Relaxed structures: TiTaNb2C4

In TiTaNb2C4, one Nb atom in 8 (site 2 of 2) was replaced by V or W. All runs used one cell of 32 atoms, in which the atoms and the lattice relaxed.

V substituting for Nb (site 2 of 2) in TiTaNb2C4 (P4mm), 1 in 8, relaxed in r2SCAN:
{"group": "I4mm", "cell": {"a": 6.262, "c": 17.682}, "sites": [["C", "2a", 0, 0, 0.2513], ["C", "2a", 0, 0, 0.5019], ["C", "2a", 0, 0, 0.7486], ["C", "2a", 0, 0, 0.9993], ["C", "4b", 0, 0.5, 0.2506], ["C", "4b", 0, 0.5, 0.4995], ["C", "8c", 0.2459, 0.2459, 0.6226], ["C", "8c", 0.2499, 0.2499, 0.8771], ["Nb", "2a", 0, 0, 0.122], ["Nb", "4b", 0, 0.5, 0.1227], ["Nb", "8c", 0.2481, 0.2481, 0.7472], ["Ta", "2a", 0, 0, 0.3789], ["Ta", "2a", 0, 0, 0.8792], ["Ta", "4b", 0, 0.5, 0.3783], ["Ti", "8c", 0.2482, 0.2482, 0.502], ["V", "2a", 0, 0, 0.6209]]}

V substituting for Nb (site 2 of 2) in TiTaNb2C4 (P4mm), 1 in 8, relaxed in PBEsol:
{"group": "I4mm", "cell": {"a": 6.221, "c": 17.562}, "sites": [["C", "2a", 0, 0, 0.0024], ["C", "2a", 0, 0, 0.2481], ["C", "2a", 0, 0, 0.4995], ["C", "2a", 0, 0, 0.7511], ["C", "4b", 0, 0.5, 0.2504], ["C", "4b", 0, 0.5, 0.4997], ["C", "8c", 0.2455, 0.2455, 0.1226], ["C", "8c", 0.25, 0.25, 0.3771], ["Nb", "2a", 0, 0, 0.6224], ["Nb", "4b", 0, 0.5, 0.1228], ["Nb", "8c", 0.2486, 0.2486, 0.2478], ["Ta", "2a", 0, 0, 0.3782], ["Ta", "2a", 0, 0, 0.8786], ["Ta", "4b", 0, 0.5, 0.3778], ["Ti", "8c", 0.2485, 0.2485, 0.0016], ["V", "2a", 0, 0, 0.1216]]}

W substituting for Nb (site 2 of 2) in TiTaNb2C4 (P4mm), 1 in 8, relaxed in r2SCAN:
{"group": "I4mm", "cell": {"a": 6.273, "c": 17.722}, "sites": [["C", "2a", 0, 0, 0.2513], ["C", "2a", 0, 0, 0.5011], ["C", "2a", 0, 0, 0.7494], ["C", "2a", 0, 0, 0.9991], ["C", "4b", 0, 0.5, 0.2505], ["C", "4b", 0, 0.5, 0.4996], ["C", "8c", 0.248, 0.248, 0.6226], ["C", "8c", 0.25, 0.25, 0.3772], ["Nb", "2a", 0, 0, 0.122], ["Nb", "4b", 0, 0.5, 0.1224], ["Nb", "8c", 0.2491, 0.2491, 0.7487], ["Ta", "2a", 0, 0, 0.3789], ["Ta", "2a", 0, 0, 0.8781], ["Ta", "4b", 0, 0.5, 0.3779], ["Ti", "8c", 0.2495, 0.2495, 0.5009], ["W", "2a", 0, 0, 0.6216]]}

W substituting for Nb (site 2 of 2) in TiTaNb2C4 (P4mm), 1 in 8, relaxed in PBEsol:
{"group": "I4mm", "cell": {"a": 6.233, "c": 17.604}, "sites": [["C", "2a", 0, 0, 0.2512], ["C", "2a", 0, 0, 0.5013], ["C", "2a", 0, 0, 0.7492], ["C", "2a", 0, 0, 0.9993], ["C", "4b", 0, 0.5, 0.2504], ["C", "4b", 0, 0.5, 0.4998], ["C", "8c", 0.2479, 0.2479, 0.6226], ["C", "8c", 0.25, 0.25, 0.8772], ["Nb", "2a", 0, 0, 0.1223], ["Nb", "4b", 0, 0.5, 0.1227], ["Nb", "8c", 0.2496, 0.2496, 0.749], ["Ta", "2a", 0, 0, 0.3785], ["Ta", "2a", 0, 0, 0.8776], ["Ta", "4b", 0, 0.5, 0.3776], ["Ti", "8c", 0.2497, 0.2497, 0.5007], ["W", "2a", 0, 0, 0.6219]]}
